Relaxed structures: Cu2CoSnSe4

In Cu2CoSnSe4, every Sn atom was replaced by Ti, Hf or Pb. Each began in the structure of Cu2CoSnSe4, and the atoms and the lattice relaxed within its symmetry.

Cu2CoTiSe4 (I-42m), spin-polarized, relaxed in PBEsol (Quantum ESPRESSO):
{"group": "I-42m", "cell": {"a": 5.513, "c": 10.889}, "sites": [["Co", "2a", 0, 0, 0], ["Cu", "4d", 0, 0.5, 0.25], ["Se", "8i", 0.2432, 0.2432, 0.1253], ["Ti", "2b", 0, 0, 0.5]]}

Cu2CoPbSe4 (I-42m), spin-polarized, relaxed in PBEsol (Quantum ESPRESSO):
{"group": "I-42m", "cell": {"a": 5.742, "c": 10.866}, "sites": [["Co", "2a", 0, 0, 0], ["Cu", "4d", 0, 0.5, 0.25], ["Pb", "2b", 0, 0, 0.5], ["Se", "8i", 0.2122, 0.2122, 0.1381]]}
